Relaxed structures: CrTaC2

Films of CrTaC2 with (110) faces were cut to different thicknesses. Each has the bulk's composition, and bare surfaces. Indices refer to the conventional cell of the ordered crystal (P4/mmm). On the cubic axes of the simpler crystal in which Cr and Ta aren't told apart, (110) is of the type {100}. The in-plane lattice was held at the bulk's, and all atoms relaxed.

The (110) surface of CrTaC2 (P4/mmm), 4.3 Å film, spin-polarized, relaxed in PBEsol:
8
Lattice="4.2909 0 0 0 4.3157 0 0 0 15.1575" pbc="T T F"
Ta 0 2.158 6.545
C 2.145 2.158 6.527
C 0 0 6.554
Cr 2.145 0 6.707
Cr 2.145 2.158 8.451
Ta 0 0 8.612
C 2.145 0 8.63
C 0 2.158 8.604

The (110) surface of CrTaC2 (P4/mmm), 6.5 Å film, spin-polarized, relaxed in PBEsol:
12
Lattice="4.2909 0 0 0 4.3157 0 0 0 17.3149" pbc="T T F"
C 0 0 6.452
C 2.145 2.158 6.485
Ta 0 2.158 6.61
Cr 2.145 0 6.741
Ta 0 0 8.657
C 2.145 0 8.657
C 0 2.158 8.657
Cr 2.145 2.158 8.657
Cr 2.145 0 10.574
Ta 0 2.158 10.705
C 2.145 2.158 10.83
C 0 0 10.863

The (110) surface of CrTaC2 (P4/mmm), 8.6 Å film, spin-polarized, relaxed in PBEsol:
16
Lattice="4.2909 0 0 0 4.3157 0 0 0 19.4723" pbc="T T F"
C 0 0 6.467
C 2.145 2.158 6.514
Ta 0 2.158 6.599
Cr 2.145 0 6.711
C 2.145 0 8.626
C 0 2.158 8.617
Ta 0 0 8.695
Cr 2.145 2.158 8.796
Cr 2.145 0 10.677
Ta 0 2.158 10.778
C 2.145 2.158 10.846
C 0 0 10.856
Cr 2.145 2.158 12.762
Ta 0 0 12.873
C 2.145 0 12.958
C 0 2.158 13.005

The (110) surface of CrTaC2 (P4/mmm), 10.8 Å film, spin-polarized, relaxed in PBEsol (doubtful):
20
Lattice="4.2909 0 0 0 4.3157 0 0 0 21.6298" pbc="T T F"
C 0 0 6.477
C 2.145 2.158 6.506
Ta 0 2.158 6.592
Cr 2.145 0 6.755
C 0 2.158 8.622
Ta 0 0 8.695
C 2.145 0 8.673
Cr 2.145 2.158 8.678
C 0 0 10.815
Cr 2.145 0 10.815
Ta 0 2.158 10.815
C 2.145 2.158 10.815
Ta 0 0 12.934
C 2.145 0 12.956
C 0 2.158 13.008
Cr 2.145 2.158 12.952
Cr 2.145 0 14.875
Ta 0 2.158 15.038
C 2.145 2.158 15.123
C 0 0 15.153
